Relaxed structures: Al5NAs3Sb

In Al5NAs3Sb, one As atom in 18 (site 1 of 3) was replaced by Si or Te. All runs used one cell of 60 atoms, in which the atoms and the lattice relaxed.

Si substituting for As (site 1 of 3) in Al5NAs3Sb (Cm), 1 in 18, relaxed in r2SCAN:
60
Lattice="2.9659 0 -10.552 0 11.5404 0 8.7334 -5.7702 5.3346" pbc="T T T"
As 6.615 -1.921 -8.101
Si 6.644 1.923 -8.075
As 6.615 5.768 -8.101
Al 4.374 1.923 -7.386
Al 4.318 5.756 -7.372
Al 4.318 9.631 -7.372
Al 8.294 -1.915 -6.289
Al 8.3 1.923 -6.324
Al 8.294 5.762 -6.289
As 3.617 0.011 -6.074
As 3.617 3.836 -6.074
As 3.633 7.694 -6.084
As 7.669 0.007 -4.9
As 7.669 3.84 -4.9
As 7.658 7.694 -4.916
Al 5.294 0.005 -4.281
Al 5.294 3.842 -4.281
Al 5.291 7.694 -4.275
Sb 11.194 -3.847 -3.879
Sb 11.184 -0.007 -3.886
Sb 11.184 3.854 -3.886
As 5.129 -1.922 -2.823
As 5.12 1.923 -2.818
As 5.129 5.769 -2.823
Al 8.805 -3.847 -2.719
Al 8.794 -0.008 -2.71
Al 8.794 3.855 -2.71
Al 2.818 1.923 -2.088
Al 2.824 5.769 -2.112
Al 2.824 9.618 -2.112
N 8.589 -1.945 -1.775
N 8.583 1.923 -1.779
N 8.589 5.792 -1.775
Al 6.827 -1.926 -1.017
Al 6.82 1.923 -1.016
Al 6.827 5.773 -1.017
As 2.144 -0.013 -0.8
As 2.144 3.86 -0.8
As 2.161 7.694 -0.798
Al 9.894 -1.929 -0.392
Al 9.896 1.923 -0.406
Al 9.894 5.776 -0.392
As 6.173 -0.008 0.341
As 6.173 3.855 0.341
As 6.171 7.694 0.357
Al 3.799 0.049 1.034
Al 3.799 3.798 1.034
Al 3.809 7.694 1.019
Sb 9.693 -3.847 1.396
Sb 9.693 0.004 1.38
Sb 9.693 3.843 1.38
Al 7.304 0.03 2.546
Al 7.304 3.816 2.546
Al 7.304 -3.847 2.56
N 7.089 -1.924 3.497
N 7.131 1.923 3.499
N 7.089 5.771 3.497
Al 8.412 -1.93 4.86
Al 8.431 1.923 4.877
Al 8.412 5.777 4.86

Si substituting for As (site 1 of 3) in Al5NAs3Sb (Cm), 1 in 18, relaxed in PBEsol:
60
Lattice="2.9598 0 -10.5166 0 11.473 0 8.7452 -5.7365 5.3251" pbc="T T T"
As 6.628 -1.906 -8.068
As 6.628 5.73 -8.068
Si 6.667 1.912 -8.033
Al 4.385 1.912 -7.386
Al 4.325 5.72 -7.361
Al 4.325 9.578 -7.361
Al 8.303 -1.9 -6.256
Al 8.32 1.912 -6.282
Al 8.303 5.724 -6.256
As 3.605 0.018 -6.055
As 3.605 3.806 -6.055
As 3.621 7.649 -6.063
As 7.68 0.01 -4.866
As 7.68 3.815 -4.866
As 7.671 7.649 -4.889
Al 5.296 0.008 -4.278
Al 5.296 3.816 -4.278
Al 5.295 7.649 -4.271
Sb 11.184 -3.824 -3.855
Sb 11.173 -0.007 -3.855
Sb 11.173 3.831 -3.855
As 5.149 -1.909 -2.806
As 5.138 1.912 -2.795
As 5.149 5.733 -2.806
Al 8.796 -3.824 -2.681
Al 8.784 -0.008 -2.664
Al 8.784 3.833 -2.664
Al 2.83 1.912 -2.086
Al 2.838 5.735 -2.118
Al 2.838 9.562 -2.118
N 8.595 -1.936 -1.78
N 8.587 1.912 -1.784
N 8.595 5.76 -1.78
Al 6.844 -1.915 -1.002
Al 6.838 1.912 -0.997
Al 6.844 5.739 -1.002
As 2.132 -0.016 -0.794
As 2.132 3.84 -0.794
As 2.152 7.649 -0.795
Al 9.901 -1.917 -0.404
Al 9.904 1.912 -0.419
Al 9.901 5.741 -0.404
As 6.187 -0.008 0.358
As 6.187 3.833 0.358
As 6.186 7.649 0.372
Al 3.803 0.053 1.019
Al 3.803 3.771 1.019
Al 3.814 7.649 1.005
Sb 9.688 -3.824 1.413
Sb 9.683 0.005 1.395
Sb 9.683 3.82 1.395
Al 7.293 -3.824 2.587
Al 7.291 0.018 2.578
Al 7.291 3.806 2.578
N 7.094 -1.901 3.474
N 7.14 1.912 3.484
N 7.094 5.725 3.474
Al 8.416 -1.915 4.838
Al 8.416 5.74 4.838
Al 8.439 1.912 4.858

Te substituting for As (site 1 of 3) in Al5NAs3Sb (Cm), 1 in 18, relaxed in r2SCAN:
60
Lattice="2.9407 0 -10.4398 0 11.7593 0 8.7746 -5.8796 5.3104" pbc="T T T"
As 6.59 -1.977 -7.983
Te 6.58 1.96 -8.002
As 6.59 5.896 -7.983
Al 4.262 5.887 -7.3
Al 4.262 9.792 -7.3
Al 4.059 1.96 -7.236
Al 8.326 -1.961 -6.206
Al 8.326 5.881 -6.206
As 3.614 -0.034 -5.98
Al 8.449 1.96 -6.028
As 3.614 3.954 -5.98
As 3.628 7.84 -6.01
As 7.673 7.839 -4.859
As 7.679 -0.021 -4.826
As 7.679 3.94 -4.826
Al 5.3 0.003 -4.198
Al 5.3 3.917 -4.198
Al 5.3 7.84 -4.222
Sb 11.153 -3.92 -3.892
Sb 11.194 0.005 -3.841
Sb 11.194 3.915 -3.841
As 5.132 -1.964 -2.785
As 5.128 1.96 -2.776
As 5.132 5.884 -2.785
Al 8.815 -3.92 -2.639
Al 8.836 -0.011 -2.621
Al 8.836 3.931 -2.621
Al 2.808 1.96 -2.094
Al 2.804 5.891 -2.115
Al 2.804 9.788 -2.115
N 8.607 -1.972 -1.73
N 8.602 1.96 -1.735
N 8.607 5.892 -1.73
Al 6.848 -1.97 -0.991
Al 6.846 1.96 -0.996
Al 6.848 5.89 -0.991
As 2.151 -0.009 -0.836
As 2.151 3.929 -0.836
As 2.194 7.84 -0.803
Al 9.891 -1.957 -0.321
Al 9.906 1.96 -0.345
Al 9.891 5.877 -0.321
As 6.234 -0.004 0.371
As 6.234 3.924 0.371
As 6.209 7.84 0.376
Al 3.857 -0.173 0.874
Al 3.857 4.093 0.874
Al 3.839 7.84 1.01
Sb 9.723 -3.92 1.376
Sb 9.709 0.011 1.366
Sb 9.709 3.908 1.366
Al 7.365 -3.92 2.579
Al 7.367 -0.016 2.601
Al 7.367 3.936 2.601
N 7.139 -1.934 3.489
N 7.169 1.96 3.518
N 7.139 5.854 3.489
Al 8.438 -1.936 4.883
Al 8.5 1.96 4.891
Al 8.438 5.856 4.883

Te substituting for As (site 1 of 3) in Al5NAs3Sb (Cm), 1 in 18, relaxed in PBEsol:
60
Lattice="2.9286 0 -10.3787 0 11.7333 0 8.7782 -5.8667 5.2905" pbc="T T T"
As 6.595 -1.972 -7.926
Te 6.588 1.956 -7.947
As 6.595 5.883 -7.926
Al 4.26 5.875 -7.272
Al 4.26 9.77 -7.272
Al 4.061 1.956 -7.202
Al 8.328 -1.961 -6.153
Al 8.328 5.872 -6.153
Al 8.451 1.956 -5.972
As 3.61 7.822 -5.979
As 3.595 -0.039 -5.945
As 3.595 3.95 -5.945
As 7.674 -0.025 -4.785
As 7.674 3.936 -4.785
As 7.665 7.822 -4.814
Al 5.289 0.001 -4.178
Al 5.289 3.91 -4.178
Al 5.287 7.822 -4.199
Sb 11.131 -3.911 -3.856
Sb 11.17 0.007 -3.809
Sb 11.17 3.904 -3.809
As 5.143 -1.959 -2.755
As 5.141 1.956 -2.75
As 5.143 5.87 -2.755
Al 8.798 -3.911 -2.589
Al 8.817 -0.012 -2.571
Al 8.817 3.923 -2.571
Al 2.815 1.956 -2.093
Al 2.808 5.876 -2.111
Al 2.808 9.768 -2.111
N 8.605 -1.966 -1.727
N 8.601 1.956 -1.735
N 8.605 5.877 -1.727
Al 6.857 -1.966 -0.966
Al 6.856 1.956 -0.975
Al 6.857 5.877 -0.966
As 2.134 -0.006 -0.836
As 2.134 3.917 -0.836
As 2.183 7.822 -0.801
Al 9.886 -1.954 -0.315
Al 9.903 1.956 -0.344
Al 9.886 5.865 -0.315
As 6.243 -0.002 0.385
As 6.243 3.913 0.385
As 6.217 7.822 0.392
Al 3.856 -0.174 0.859
Al 3.856 4.085 0.859
Al 3.839 7.822 0.999
Sb 9.71 -3.911 1.383
Sb 9.695 0.013 1.37
Sb 9.695 3.898 1.37
Al 7.356 -3.911 2.605
Al 7.357 -0.007 2.622
Al 7.357 3.919 2.622
N 7.143 -1.943 3.461
N 7.172 1.956 3.486
N 7.143 5.854 3.461
Al 8.438 -1.934 4.858
Al 8.502 1.956 4.861
Al 8.438 5.845 4.858
